Crystal record: CdV2P4O14 (P-1)

The starting structure is Materials Project mp-19452.

Method
VASP relaxed the atoms and the lattice in PBE+U, with PBE PAW potentials (O, P, V_pv, Cd), a 520 eV cutoff, Gaussian smearing of 0.05 eV, U = 3.25 eV on V d and 5×4×3 k-points along the computed cell's own vectors. r2SCAN was run once at that geometry, with no U, from the same starting spins. The spins are collinear and spin–orbit coupling is left out, so no moment has an orbital part. An atom's moment is the part within a sphere round it, so the atoms' moments needn't add up to the cell's. In a test, such moments on V to Ni lay typically 0.2 to 0.4 μB from measured ordered moments. In a test, a search of spin orders like the one below ended with antiparallel spins for three in four known antiferromagnets, and with parallel ones for seven in eight ferromagnets.

Computing times, on virtual CPUs of a shared Intel Xeon server
Method | k-points | Work | Runs | Total CPU time
PBE+U (VASP) | 5×4×3 | 1 cell of 21 atoms, relaxed | 3 | 2.6 h
r2SCAN (VASP) | 5×4×3 | 1 cell of 21 atoms, fixed geometry | 1 | 73 min
A total includes any relaxation, mostly from another method's geometry, and further runs for band edges, spin states, other properties or references, whose cells and meshes can differ.

The PBE+U formation energy is against the pure elements, each relaxed by the same method but with no U on V. It includes the fitted corrections of Wang et al. (2021) that the Materials Project uses: −0.687 eV for each O and −1.700 eV for each V. In a test on known compounds, such values lay typically 0.05 eV per atom from measured enthalpies, and over 0.18 in one case of ten. It doesn't show whether the crystal is stable against other compounds.

Results
Property | Method and value
Net spin moment of the 21-atom cell | PBE+U gives 4.00 μB, r2SCAN gives 4.00 μB
Formation energy | PBE+U gives −2.613 eV/atom
Volume | PBE+U gives 12.57 Å³ per atom

In PBE+U the state given has parallel spins, and a gap at the computed k-points. Its spins started with sizes of 3 μB on V. The crystal was first relaxed from a start with parallel spins, and one other pattern of signs was then tried at that geometry. The first state is the one given. The other had antiparallel spins that cancel, and lay within 1 meV per atom of V of it, above or below. So small a difference leaves the true order open. The relaxation kept the symmetry of the atoms and their starting spins. Any distortions of under 0.02 Å were then averaged out.

Structure
The crystal is triclinic (P-1). Its 21-atom cell in POSCAR format:
CdV2P4O14
1.0
4.8914 -0.0099 0.008
2.0001 6.7833 -0.0012
0.4186 -0.0478 7.9531
O P V Cd
14 4 2 1
Direct
0.2117 0.4293 0.6685
0.7883 0.5707 0.3315
0.1172 0.6729 0.9093
0.8828 0.3271 0.0907
0.4997 0.2265 0.8975
0.5003 0.7735 0.1025
0.7098 0.555 0.7968
0.3874 0.8485 0.4184
0.6126 0.1515 0.5816
0.1752 0.0812 0.732
0.2902 0.445 0.2032
0.068 0.2273 0.3793
0.932 0.7727 0.6207
0.8248 0.9188 0.268
0.9801 0.6146 0.7518
0.0199 0.3854 0.2482
0.3856 0.21 0.7218
0.6144 0.79 0.2782
0.5 0.5 0
0 0 0.5
0 0 0

Spin moments in μB, in the same order of atoms:
PBE+U: 0.00 0.00 0.00 0.00 0.00 0.00 −0.01 0.00 0.00 0.00 −0.01 0.00 0.00 0.00 0.01 0.01 0.00 0.00 1.91 1.89 0.01
r2SCAN: 0.00 0.00 0.00 0.00 0.00 0.00 −0.01 0.00 0.00 0.00 −0.01 0.00 0.00 0.00 0.01 0.01 0.00 0.00 1.88 1.85 0.01